Relaxed structures: AlSb

Shear strain was applied to AlSb between [11-20] and [0001]. The strain is the decrease of the right angle between them, in hundredths of a radian. Only the atoms relaxed in the strained cells.

AlSb (P63mc), +1.5% shear strain between [11-20] and [0001], relaxed in PBEsol (ABINIT):
{"group": "Cc", "cell": {"a": 4.341, "b": 7.519, "c": 7.147, "beta": 90.86}, "sites": [["Al", "4a", 0.4989, 0.1667, 0.4995], ["Sb", "4a", 0.0011, 0.3334, 0.6254]]}

AlSb (P63mc), +2.25% shear strain between [11-20] and [0001], relaxed in PBEsol (ABINIT):
{"group": "Cc", "cell": {"a": 4.341, "b": 7.519, "c": 7.147, "beta": 91.29}, "sites": [["Al", "4a", 0.4984, 0.1668, 0.4995], ["Sb", "4a", 0.0016, 0.3335, 0.6254]]}
